Relaxed structures: GeO2

Biaxial strain was applied to GeO2 in the (110) plane. Positive strain is tensile. The atoms and the rest of the lattice relaxed, so that the only stress is the imposed one.

GeO2 (Fd-3m), unstable to distortion according to a learned potential, relaxed in PBEsol (GPAW):
{"group": "Fd-3m", "origin": 2, "cell": {"a": 8.016}, "sites": [["Ge", "8b", 0.125, 0.125, 0.625], ["O", "16d", 0, 0, 0.5]]}

GeO2 (Fd-3m), -2% biaxial strain in the (110) plane, relaxed in PBEsol (GPAW):
{"group": "Imma", "cell": {"a": 5.555, "b": 5.792, "c": 7.855}, "sites": [["Ge", "4e", 0, 0.25, 0.6208], ["O", "4b", 0, 0, 0.5], ["O", "4d", 0.25, 0.25, 0.75]]}

GeO2 (Fd-3m), -1% biaxial strain in the (110) plane, relaxed in PBEsol (GPAW):
{"group": "Imma", "cell": {"a": 5.611, "b": 5.729, "c": 7.935}, "sites": [["Ge", "4e", 0, 0.25, 0.623], ["O", "4b", 0, 0, 0.5], ["O", "4d", 0.25, 0.25, 0.75]]}

GeO2 (Fd-3m), +1% biaxial strain in the (110) plane, relaxed in PBEsol (GPAW):
{"group": "Imma", "cell": {"a": 5.609, "b": 5.725, "c": 8.096}, "sites": [["Ge", "4e", 0, 0.25, 0.3769], ["O", "4b", 0, 0, 0.5], ["O", "4c", 0.25, 0.25, 0.25]]}

GeO2 (Fd-3m), +2% biaxial strain in the (110) plane, relaxed in PBEsol (GPAW):
{"group": "Imma", "cell": {"a": 5.552, "b": 5.781, "c": 8.176}, "sites": [["Ge", "4e", 0, 0.25, 0.3786], ["O", "4b", 0, 0, 0.5], ["O", "4c", 0.25, 0.25, 0.25]]}

GeO2 (Fd-3m), +2% biaxial strain in the (110) plane, other dimensions held, relaxed in PBEsol (GPAW):
{"group": "Imma", "cell": {"a": 5.668, "b": 5.781, "c": 8.176}, "sites": [["Ge", "4e", 0, 0.25, 0.6233], ["O", "4b", 0, 0, 0.5], ["O", "4d", 0.25, 0.25, 0.75]]}
